Relaxed structures: CoCuSn2

A uniaxial stress strained CoCuSn2 along [11-20]. Positive strain is tensile. The atoms and the rest of the lattice relaxed, so that the only stress is the imposed one.

CoCuSn2 (P-6m2), -1% uniaxial strain along [11-20], relaxed in PBE (VASP):
{"group": "Amm2", "cell": {"a": 10.182, "b": 4.026, "c": 7.078}, "sites": [["Co", "4c", 0.1209, 0, 0.0006], ["Cu", "4c", 0.372, 0, 0.9994], ["Sn", "2a", 0, 0, 0.3323], ["Sn", "2b", 0.5, 0, 0.3299], ["Sn", "4c", 0.2345, 0, 0.6689]]}

CoCuSn2 (P-6m2), -2% uniaxial strain along [11-20], relaxed in PBE (VASP):
{"group": "Amm2", "cell": {"a": 10.219, "b": 3.985, "c": 7.111}, "sites": [["Co", "4c", 0.1209, 0, 0.0012], ["Cu", "4c", 0.3718, 0, 0.9988], ["Sn", "2a", 0, 0, 0.3312], ["Sn", "2b", 0.5, 0, 0.3268], ["Sn", "4c", 0.2347, 0, 0.6711]]}

CoCuSn2 (P-6m2), -3% uniaxial strain along [11-20], relaxed in PBE (VASP):
{"group": "Amm2", "cell": {"a": 10.265, "b": 3.944, "c": 7.14}, "sites": [["Co", "4c", 0.1209, 0, 0.0017], ["Cu", "4c", 0.3715, 0, 0.9983], ["Sn", "2a", 0, 0, 0.3301], ["Sn", "2b", 0.5, 0, 0.3238], ["Sn", "4c", 0.2349, 0, 0.6731]]}

CoCuSn2 (P-6m2), -3% uniaxial strain along [11-20], other dimensions held, relaxed in PBE (VASP):
{"group": "Amm2", "cell": {"a": 10.153, "b": 3.944, "c": 7.043}, "sites": [["Co", "4c", 0.1214, 0, 0.0011], ["Cu", "4c", 0.3722, 0, 0.9989], ["Sn", "2a", 0, 0, 0.3309], ["Sn", "2b", 0.5, 0, 0.3268], ["Sn", "4c", 0.2359, 0, 0.6712]]}
